Relaxed structures: Pt3Au

Films of Pt3Au with (110) faces were cut to different thicknesses. Each has the bulk's composition, and bare surfaces. Indices refer to the conventional cell of the ordered crystal (Pmmm). On the cubic axes of the simpler crystal in which Pt and Au aren't told apart, (110) is of the type {111}. The in-plane lattice was held at the bulk's, and all atoms relaxed.

Pt3Au (Pmmm), relaxed in r2SCAN:
{"group": "Pmmm", "cell": {"a": 2.815, "b": 4.0, "c": 5.617}, "sites": [["Au", "1c", 0, 0, 0.5], ["Pt", "1a", 0, 0, 0], ["Pt", "2t", 0.5, 0.5, 0.243]]}

Pt3Au (Pmmm), relaxed in PBEsol:
{"group": "Pmmm", "cell": {"a": 2.797, "b": 3.959, "c": 5.598}, "sites": [["Au", "1c", 0, 0, 0.5], ["Pt", "1a", 0, 0, 0], ["Pt", "2t", 0.5, 0.5, 0.2436]]}

Pt3Au (Pmmm), relaxed in r2SCAN+SOC:
{"group": "Pmmm", "cell": {"a": 2.814, "b": 3.991, "c": 5.622}, "sites": [["Au", "1c", 0, 0, 0.5], ["Pt", "1a", 0, 0, 0], ["Pt", "2t", 0.5, 0.5, 0.2435]]}

The (110) surface of Pt3Au (Pmmm), 4.6 Å film, relaxed in r2SCAN:
8
Lattice="5.6174 0 0 0 4.8908 0 0 0 15.2847" pbc="T T F"
Au 2.809 3.144 6.318
Pt 1.368 0.708 6.522
Pt 4.25 0.708 6.522
Pt 0 3.119 6.462
Pt 0 1.777 8.823
Pt 1.368 4.188 8.763
Pt 4.25 4.188 8.763
Au 2.809 1.752 8.967

The (110) surface of Pt3Au (Pmmm), 4.6 Å film, relaxed in PBEsol:
8
Lattice="5.5978 0 0 0 4.8478 0 0 0 15.2847" pbc="T T F"
Au 2.799 3.174 6.348
Pt 1.37 0.761 6.536
Pt 4.227 0.761 6.536
Pt 0 3.152 6.483
Pt 1.37 4.092 8.749
Pt 4.227 4.092 8.749
Pt 0 1.701 8.802
Au 2.799 1.679 8.937

The (110) surface of Pt3Au (Pmmm), 4.6 Å film, relaxed in r2SCAN+SOC:
8
Lattice="5.6217 0 0 0 4.8838 0 0 0 15.2847" pbc="T T F"
Au 2.811 3.205 6.339
Pt 1.373 0.77 6.525
Pt 4.249 0.77 6.525
Pt 0 3.186 6.484
Pt 0 1.703 8.801
Pt 1.373 4.118 8.76
Pt 4.249 4.118 8.76
Au 2.811 1.684 8.946

The (110) surface of Pt3Au (Pmmm), 6.9 Å film, relaxed in r2SCAN:
12
Lattice="5.6174 0 0 0 4.8908 0 0 0 17.5694" pbc="T T F"
Au 2.809 2.987 6.247
Pt 1.375 0.506 6.483
Pt 4.242 0.506 6.483
Pt 0 2.935 6.456
Pt 0 1.634 8.785
Au 2.809 1.634 8.785
Pt 1.396 4.079 8.785
Pt 4.222 4.079 8.785
Pt 0 0.333 11.113
Pt 1.375 2.762 11.086
Pt 4.242 2.762 11.086
Au 2.809 0.281 11.322

The (110) surface of Pt3Au (Pmmm), 6.9 Å film, relaxed in PBEsol:
12
Lattice="5.5978 0 0 0 4.8478 0 0 0 17.5694" pbc="T T F"
Au 2.799 3.101 6.309
Pt 1.368 0.659 6.526
Pt 4.23 0.659 6.526
Pt 0 3.077 6.508
Pt 0 1.619 8.785
Au 2.799 1.619 8.785
Pt 1.397 4.043 8.785
Pt 4.201 4.043 8.785
Pt 1.368 2.579 11.043
Pt 4.23 2.579 11.043
Pt 0 0.161 11.061
Au 2.799 0.138 11.261

The (110) surface of Pt3Au (Pmmm), 6.9 Å film, relaxed in r2SCAN+SOC:
12
Lattice="5.6217 0 0 0 4.8838 0 0 0 17.5694" pbc="T T F"
Au 2.811 3.143 6.303
Pt 1.369 0.684 6.511
Pt 4.253 0.684 6.511
Pt 0 3.122 6.495
Pt 0 1.631 8.785
Au 2.811 1.631 8.785
Pt 1.401 4.073 8.785
Pt 4.22 4.073 8.785
Pt 0 0.14 11.074
Pt 1.369 2.579 11.058
Pt 4.253 2.579 11.058
Au 2.811 0.119 11.266

The (110) surface of Pt3Au (Pmmm), 9.1 Å film, relaxed in r2SCAN:
16
Lattice="5.6174 0 0 0 4.8908 0 0 0 19.8541" pbc="T T F"
Au 2.809 3.113 6.29
Pt 1.361 0.62 6.504
Pt 4.257 0.62 6.504
Pt 0 3.046 6.504
Au 2.809 1.601 8.738
Pt 0 1.571 8.797
Pt 1.384 4.023 8.801
Pt 4.234 4.023 8.801
Au 2.809 0.038 11.116
Pt 0 0.068 11.057
Pt 1.384 2.507 11.053
Pt 4.234 2.507 11.053
Pt 1.361 1.018 13.35
Pt 4.257 1.018 13.35
Pt 0 3.483 13.35
Au 2.809 3.417 13.564

The (110) surface of Pt3Au (Pmmm), 9.1 Å film, relaxed in PBEsol:
16
Lattice="5.5978 0 0 0 4.8478 0 0 0 19.8541" pbc="T T F"
Au 2.799 3.149 6.348
Pt 1.357 0.69 6.531
Pt 4.241 0.69 6.531
Pt 0 3.098 6.531
Pt 0 1.582 8.805
Au 2.799 1.604 8.757
Pt 1.379 4.008 8.804
Pt 4.219 4.008 8.804
Pt 0 0.043 11.05
Au 2.799 0.02 11.097
Pt 1.379 2.464 11.05
Pt 4.219 2.464 11.05
Pt 1.357 0.935 13.323
Pt 4.241 0.935 13.323
Pt 0 3.374 13.324
Au 2.799 3.323 13.506

The (110) surface of Pt3Au (Pmmm), 9.1 Å film, relaxed in r2SCAN+SOC:
16
Lattice="5.6217 0 0 0 4.8838 0 0 0 19.8541" pbc="T T F"
Au 2.811 3.191 6.326
Pt 1.362 0.717 6.507
Pt 4.26 0.717 6.507
Pt 0 3.147 6.503
Pt 0 1.6 8.793
Au 2.811 1.623 8.754
Pt 1.381 4.045 8.795
Pt 4.241 4.045 8.795
Pt 0 0.036 11.061
Au 2.811 0.014 11.1
Pt 1.381 2.476 11.059
Pt 4.241 2.476 11.059
Pt 1.362 0.92 13.348
Pt 4.26 0.92 13.348
Pt 0 3.373 13.351
Au 2.811 3.329 13.528

The (110) surface of Pt3Au (Pmmm), 11.4 Å film, relaxed in r2SCAN:
20
Lattice="5.6174 0 0 0 4.8908 0 0 0 22.1389" pbc="T T F"
Au 2.809 3.132 6.281
Pt 1.362 0.647 6.493
Pt 4.255 0.647 6.493
Pt 0 3.07 6.5
Au 2.809 1.608 8.735
Pt 0 1.559 8.809
Pt 1.379 4.018 8.791
Pt 4.238 4.018 8.791
Pt 0 0.005 11.069
Au 2.809 0.005 11.069
Pt 1.378 2.45 11.069
Pt 4.24 2.45 11.069
Pt 1.379 0.883 13.348
Pt 4.238 0.883 13.348
Pt 0 3.342 13.329
Au 2.809 3.293 13.403
Pt 0 1.831 15.639
Pt 1.362 4.254 15.646
Pt 4.255 4.254 15.646
Au 2.809 1.769 15.858

The (110) surface of Pt3Au (Pmmm), 11.4 Å film, relaxed in PBEsol:
20
Lattice="5.5978 0 0 0 4.8478 0 0 0 22.1389" pbc="T T F"
Au 2.799 3.17 6.345
Pt 1.36 0.716 6.529
Pt 4.238 0.716 6.529
Pt 0 3.122 6.537
Pt 0 1.574 8.823
Au 2.799 1.615 8.762
Pt 1.377 4.008 8.805
Pt 4.221 4.008 8.805
Pt 0 0.005 11.069
Au 2.799 0.005 11.069
Pt 1.374 2.429 11.069
Pt 4.224 2.429 11.069
Pt 1.377 0.849 13.333
Pt 4.221 0.849 13.333
Pt 0 3.284 13.316
Au 2.799 3.243 13.377
Pt 0 1.736 15.602
Pt 1.36 4.142 15.61
Pt 4.238 4.142 15.61
Au 2.799 1.688 15.794

The (110) surface of Pt3Au (Pmmm), 11.4 Å film, relaxed in r2SCAN+SOC:
20
Lattice="5.6217 0 0 0 4.8838 0 0 0 22.1389" pbc="T T F"
Au 2.811 3.208 6.31
Pt 1.365 0.737 6.494
Pt 4.257 0.737 6.494
Pt 0 3.166 6.498
Au 2.811 1.637 8.749
Pt 0 1.598 8.794
Pt 1.379 4.049 8.785
Pt 4.242 4.049 8.785
Pt 0 0.005 11.069
Au 2.811 0.005 11.069
Pt 1.374 2.447 11.069
Pt 4.248 2.447 11.069
Pt 0 3.296 13.345
Pt 1.379 0.845 13.353
Pt 4.242 0.845 13.353
Au 2.811 3.257 13.39
Pt 0 1.728 15.641
Pt 1.365 4.157 15.645
Pt 4.257 4.157 15.645
Au 2.811 1.686 15.829
